K2Zn6O7 (P42/mnm)

The starting structure is Materials Project mp-540728.

r2SCAN: meta-GGA DFT (VASP), gave the structure
HSE06@PBE: hybrid DFT (GPAW), at the r2SCAN geometry
PBEsol: plane-wave DFT (VASP), relaxed for itself
MACE-MPA-0: machine-learned potential, relaxed for itself

Computing times, on virtual CPUs of a shared Intel Xeon server
Method | k-points | One run
r2SCAN (VASP) | 2×2×6 | not given
r2SCAN (GPAW) | 2×2×6 | 70 min on 16 CPUs
PBEsol (VASP) | 2×2×6 | not given
mBJ (VASP) | 2×2×6 | not given
HSE06@PBE (GPAW) | 1×1×4 | 2.4 min on 16 CPUs
MACE-MPA-0 | n/a | under 1 s on 1 CPU
One run is the wall time to compute the 30-atom cell from scratch, at fixed geometry with those k-points, plus any analysis of its bands, orbitals and charges, which differs between methods.

data_K2Zn6O7
_symmetry_space_group_name_H-M 'P42/mnm'
_symmetry_Int_Tables_number 136
_cell_length_a 10.846
_cell_length_b 10.846
_cell_length_c 3.326
_cell_angle_alpha 90
_cell_angle_beta 90
_cell_angle_gamma 90
loop_
_atom_site_label
_atom_site_fract_x
_atom_site_fract_y
_atom_site_fract_z
O1 0.1881 0.4969 0
O2 0.193 0.193 0
O3 0 0 0.5
K1 0.1416 0.8584 0
Zn1 0.0881 0.3485 0
Zn2 0.3783 0.6217 0

K has 8 O at 2.74 to 3.03 Å.

Method | Band gap (eV) | Formation energy (eV/atom) | Volume per atom (Å³) | Harmonic-mean electron mass (m_e)
r2SCAN | 1.37 | −1.625 | 13.04 | 0.269
HSE06@PBE | 2.57 | n/a | n/a | n/a
PBEsol | 0.80 | −1.462 | 12.98 | 0.224
MACE-MPA-0 | n/a | −1.528 | 13.79 | n/a

In r2SCAN the gap is direct; the valence edge is mainly O p and Zn d; the conduction edge is mainly Zn s and O s. mBJ in the program VASP disagrees on the harmonic-mean electron mass, giving 0.400 m_e.

At 0 K, MACE-MPA-0 finds it unstable, with imaginary vibration at the zone centre (down to 47i cm⁻¹).